Relaxed structures: ThPdPb

One point defect at a time was put into ThPdPb: Pd vacancy; Th vacancy. The perfect cell has 24 atoms. Its lattice was held, and the atoms relaxed.

ThPdPb (F-43m), relaxed in r2SCAN (our DFT code):
{"group": "F-43m", "cell": {"a": 6.839}, "sites": [["Pb", "4b", 0, 0, 0.5], ["Pd", "4d", 0.25, 0.25, 0.75], ["Th", "4a", 0, 0, 0]]}

ThPdPb (F-43m), relaxed in PBEsol (our DFT code):
{"group": "F-43m", "cell": {"a": 6.774}, "sites": [["Pb", "4b", 0, 0, 0.5], ["Pd", "4d", 0.25, 0.25, 0.75], ["Th", "4a", 0, 0, 0]]}

ThPdPb (F-43m), relaxed in optB88-vdW (VASP):
{"group": "F-43m", "cell": {"a": 6.865}, "sites": [["Pb", "4b", 0, 0, 0.5], ["Pd", "4d", 0.25, 0.25, 0.75], ["Th", "4a", 0, 0, 0]]}

ThPdPb (F-43m), relaxed in r2SCAN+rVV10+SOC (our DFT code):
{"group": "F-43m", "cell": {"a": 6.802}, "sites": [["Pb", "4b", 0, 0, 0.5], ["Pd", "4d", 0.25, 0.25, 0.75], ["Th", "4a", 0, 0, 0]]}

A neutral Pd vacancy in ThPdPb (F-43m), 24-atom cell, relaxed in r2SCAN (our DFT code):
{"group": "F-43m", "cell": {"a": 13.679}, "sites": [["Pb", "16e", 0.1243, 0.1243, 0.3757], ["Pb", "16e", 0.1258, 0.1258, 0.8742], ["Pd", "4c", 0.25, 0.25, 0.25], ["Pd", "24f", 0, 0, 0.2528], ["Th", "16e", 0.1246, 0.1246, 0.1246], ["Th", "16e", 0.1289, 0.1289, 0.6289]]}

A neutral Pd vacancy in ThPdPb (F-43m), 24-atom cell, relaxed in PBEsol (our DFT code):
{"group": "F-43m", "cell": {"a": 13.549}, "sites": [["Pb", "16e", 0.1239, 0.1239, 0.3761], ["Pb", "16e", 0.1255, 0.1255, 0.8745], ["Pd", "4c", 0.25, 0.25, 0.25], ["Pd", "24f", 0, 0, 0.2525], ["Th", "16e", 0.1248, 0.1248, 0.1248], ["Th", "16e", 0.1294, 0.1294, 0.6294]]}

A neutral Pd vacancy in ThPdPb (F-43m), 24-atom cell, relaxed in r2SCAN+rVV10+SOC (our DFT code):
{"group": "F-43m", "cell": {"a": 13.604}, "sites": [["Pb", "16e", 0.1241, 0.1241, 0.3759], ["Pb", "16e", 0.1259, 0.1259, 0.8741], ["Pd", "4c", 0.25, 0.25, 0.25], ["Pd", "24f", 0, 0, 0.2526], ["Th", "16e", 0.1247, 0.1247, 0.1247], ["Th", "16e", 0.1292, 0.1292, 0.6292]]}

A neutral Th vacancy in ThPdPb (F-43m), 24-atom cell, relaxed in r2SCAN (our DFT code):
{"group": "F-43m", "cell": {"a": 13.679}, "sites": [["Pb", "4c", 0.25, 0.25, 0.25], ["Pb", "4d", 0.25, 0.25, 0.75], ["Pb", "24f", 0, 0, 0.2396], ["Pd", "16e", 0.123, 0.123, 0.623], ["Pd", "16e", 0.1297, 0.1297, 0.1297], ["Th", "4b", 0, 0, 0.5], ["Th", "24g", 0.0013, 0.25, 0.75]]}

A neutral Th vacancy in ThPdPb (F-43m), 24-atom cell, relaxed in PBEsol (our DFT code):
{"group": "F-43m", "cell": {"a": 13.549}, "sites": [["Pb", "4c", 0.25, 0.25, 0.25], ["Pb", "4d", 0.25, 0.25, 0.75], ["Pb", "24f", 0, 0, 0.2397], ["Pd", "16e", 0.1233, 0.1233, 0.6233], ["Pd", "16e", 0.1295, 0.1295, 0.1295], ["Th", "4b", 0, 0, 0.5], ["Th", "24g", 0.001, 0.25, 0.75]]}

A neutral Th vacancy in ThPdPb (F-43m), 24-atom cell, relaxed in optB88-vdW (VASP):
{"group": "F-43m", "cell": {"a": 13.73}, "sites": [["Pb", "4c", 0.25, 0.25, 0.25], ["Pb", "4d", 0.25, 0.25, 0.75], ["Pb", "24f", 0, 0, 0.2388], ["Pd", "16e", 0.1227, 0.1227, 0.6227], ["Pd", "16e", 0.1297, 0.1297, 0.1297], ["Th", "4b", 0, 0, 0.5], ["Th", "24g", 0.0014, 0.25, 0.75]]}

A neutral Th vacancy in ThPdPb (F-43m), 24-atom cell, relaxed in r2SCAN+rVV10+SOC (our DFT code):
{"group": "F-43m", "cell": {"a": 13.604}, "sites": [["Pb", "4c", 0.25, 0.25, 0.25], ["Pb", "4d", 0.25, 0.25, 0.75], ["Pb", "24f", 0, 0, 0.2394], ["Pd", "16e", 0.1234, 0.1234, 0.6234], ["Pd", "16e", 0.1293, 0.1293, 0.1293], ["Th", "4b", 0, 0, 0.5], ["Th", "24g", 0.0008, 0.25, 0.75]]}
